Relaxed structures: NbNi3

In NbNi3, a fraction x of the Nb atoms was replaced by Cu. Every composition used one cell of 8 atoms with 2 of these sites, and the atoms and the lattice relaxed.

NbNi3 (I4/mmm), relaxed in vdW-DF-cx (VASP):
{"group": "I4/mmm", "cell": {"a": 3.608, "c": 7.42}, "sites": [["Nb", "2a", 0, 0, 0], ["Ni", "2b", 0, 0, 0.5], ["Ni", "4d", 0, 0.5, 0.25]]}

NbNi3 (started in I4/mmm), relaxed in MS0 (VASP):
{"group": "Fmmm", "cell": {"a": 5.077, "b": 5.084, "c": 7.37}, "sites": [["Nb", "4a", 0, 0, 0], ["Ni", "4b", 0, 0, 0.5], ["Ni", "8f", 0.25, 0.25, 0.25]]}

NbCuNi6 (Cmmm), relaxed in PBEsol (our DFT code):
{"group": "Cmmm", "cell": {"a": 5.08, "b": 6.991, "c": 5.082}, "sites": [["Cu", "2a", 0, 0, 0], ["Nb", "2c", 0, 0.5, 0.5], ["Ni", "2b", 0, 0.5, 0], ["Ni", "2d", 0, 0, 0.5], ["Ni", "8m", 0.25, 0.25, 0.2421]]}

NbCuNi6 (Cmmm), relaxed in vdW-DF-cx (VASP):
{"group": "Cmmm", "cell": {"a": 5.107, "b": 7.0, "c": 5.11}, "sites": [["Cu", "2a", 0, 0, 0], ["Nb", "2c", 0, 0.5, 0.5], ["Ni", "2b", 0, 0.5, 0], ["Ni", "2d", 0, 0, 0.5], ["Ni", "8m", 0.25, 0.25, 0.2413]]}

NbCuNi6 (Cmmm), relaxed in r2SCAN+rVV10 (our DFT code):
{"group": "Cmmm", "cell": {"a": 5.085, "b": 6.975, "c": 5.087}, "sites": [["Cu", "2a", 0, 0, 0], ["Nb", "2c", 0, 0.5, 0.5], ["Ni", "2b", 0, 0.5, 0], ["Ni", "2d", 0, 0, 0.5], ["Ni", "8m", 0.25, 0.25, 0.2414]]}

NbCuNi6 (Cmmm), relaxed in MS0 (VASP):
{"group": "Cmmm", "cell": {"a": 5.069, "b": 7.004, "c": 5.06}, "sites": [["Cu", "2a", 0, 0, 0], ["Nb", "2c", 0, 0.5, 0.5], ["Ni", "2b", 0, 0.5, 0], ["Ni", "2d", 0, 0, 0.5], ["Ni", "8m", 0.25, 0.25, 0.2415]]}

NbCuNi6 (Cmmm), relaxed in HSE06 (our DFT code):
{"group": "Cmmm", "cell": {"a": 5.145, "b": 6.912, "c": 5.132}, "sites": [["Cu", "2a", 0, 0, 0], ["Nb", "2c", 0, 0.5, 0.5], ["Ni", "2b", 0, 0.5, 0], ["Ni", "2d", 0, 0, 0.5], ["Ni", "8m", 0.25, 0.25, 0.244]]}

CuNi3 (Fmmm), spin-polarized, relaxed in r2SCAN (our DFT code):
{"group": "Fmmm", "cell": {"a": 4.961, "b": 4.964, "c": 6.961}, "sites": [["Cu", "4a", 0, 0, 0], ["Ni", "4b", 0, 0, 0.5], ["Ni", "8f", 0.25, 0.25, 0.25]]}

CuNi3 (started in Fmmm), spin-polarized, relaxed in PBEsol (our DFT code):
{"group": "I4/mmm", "cell": {"a": 3.489, "c": 6.951}, "sites": [["Cu", "2a", 0, 0, 0], ["Ni", "2b", 0, 0, 0.5], ["Ni", "4d", 0, 0.5, 0.25]]}

CuNi3 (Fmmm), spin-polarized, relaxed in r2SCAN+rVV10 (our DFT code):
{"group": "Fmmm", "cell": {"a": 4.942, "b": 4.946, "c": 6.935}, "sites": [["Cu", "4a", 0, 0, 0], ["Ni", "4b", 0, 0, 0.5], ["Ni", "8f", 0.25, 0.25, 0.25]]}

CuNi3 (Fmmm), spin-polarized, relaxed in MS0 (VASP):
{"group": "Fmmm", "cell": {"a": 4.93, "b": 4.935, "c": 6.947}, "sites": [["Cu", "4a", 0, 0, 0], ["Ni", "4b", 0, 0, 0.5], ["Ni", "8f", 0.25, 0.25, 0.25]]}
